Relaxed structures: ScInO3

One point defect at a time was put into ScInO3: Sc vacancy; In vacancy. The perfect cell has 40 atoms. Its lattice was held, and the atoms relaxed.

A neutral Sc vacancy in ScInO3 (R32), 40-atom cell, spin-polarized, relaxed in PBEsol (VASP):
{"group": "R3", "cell": {"a": 10.815, "c": 14.469}, "sites": [["In", "3a", 0, 0, 0.1051], ["In", "3a", 0, 0, 0.8903], ["In", "9b", 0.0044, 0.5038, 0.8923], ["In", "9b", 0.0076, 0.5015, 0.1065], ["O", "9b", 0.0017, 0.345, 0.0022], ["O", "9b", 0.0031, 0.6452, 0.4987], ["O", "9b", 0.0142, 0.8087, 0.3325], ["O", "9b", 0.0211, 0.1887, 0.8315], ["O", "9b", 0.1525, 0.0003, 0.5088], ["O", "9b", 0.153, 0.1506, 0.9988], ["O", "9b", 0.168, 0.6798, 0.3337], ["O", "9b", 0.1703, 0.4781, 0.8349], ["Sc", "3a", 0, 0, 0.5948], ["Sc", "9b", 0.0012, 0.5029, 0.3934], ["Sc", "9b", 0.005, 0.4997, 0.6055]]}
